Relaxed structures: WMo3S8

Biaxial strain was applied to WMo3S8 in the (0001) plane. Positive strain is tensile. The atoms and the rest of the lattice relaxed, so that the only stress is the imposed one.

WMo3S8 (P-6m2), -0.8% biaxial strain in the (0001) plane, relaxed in rVV10:
{"group": "P-6m2", "cell": {"a": 3.189, "c": 24.968}, "sites": [["Mo", "1e", "2/3", "1/3", 0], ["Mo", "2h", "1/3", "2/3", 0.2497], ["S", "2h", "1/3", "2/3", 0.0635], ["S", "2h", "1/3", "2/3", 0.4362], ["S", "2i", "2/3", "1/3", 0.1862], ["S", "2i", "2/3", "1/3", 0.3132], ["W", "1f", "2/3", "1/3", 0.5]]}

WMo3S8 (P-6m2), -1.6% biaxial strain in the (0001) plane, relaxed in rVV10:
{"group": "P-6m2", "cell": {"a": 3.163, "c": 25.06}, "sites": [["Mo", "1e", "2/3", "1/3", 0], ["Mo", "2h", "1/3", "2/3", 0.2497], ["S", "2h", "1/3", "2/3", 0.0636], ["S", "2h", "1/3", "2/3", 0.436], ["S", "2i", "2/3", "1/3", 0.1861], ["S", "2i", "2/3", "1/3", 0.3133], ["W", "1f", "2/3", "1/3", 0.5]]}

WMo3S8 (P-6m2), -2.4% biaxial strain in the (0001) plane, relaxed in rVV10:
{"group": "P-6m2", "cell": {"a": 3.137, "c": 25.16}, "sites": [["Mo", "1e", "2/3", "1/3", 0], ["Mo", "2h", "1/3", "2/3", 0.2497], ["S", "2h", "1/3", "2/3", 0.0637], ["S", "2h", "1/3", "2/3", 0.4359], ["S", "2i", "2/3", "1/3", 0.186], ["S", "2i", "2/3", "1/3", 0.3134], ["W", "1f", "2/3", "1/3", 0.5]]}

WMo3S8 (P-6m2), -2.4% biaxial strain in the (0001) plane, other dimensions held, relaxed in rVV10:
{"group": "P-6m2", "cell": {"a": 3.137, "c": 24.873}, "sites": [["Mo", "1e", "2/3", "1/3", 0], ["Mo", "2h", "1/3", "2/3", 0.2497], ["S", "2h", "1/3", "2/3", 0.0644], ["S", "2h", "1/3", "2/3", 0.4352], ["S", "2i", "2/3", "1/3", 0.1854], ["S", "2i", "2/3", "1/3", 0.3141], ["W", "1f", "2/3", "1/3", 0.5]]}
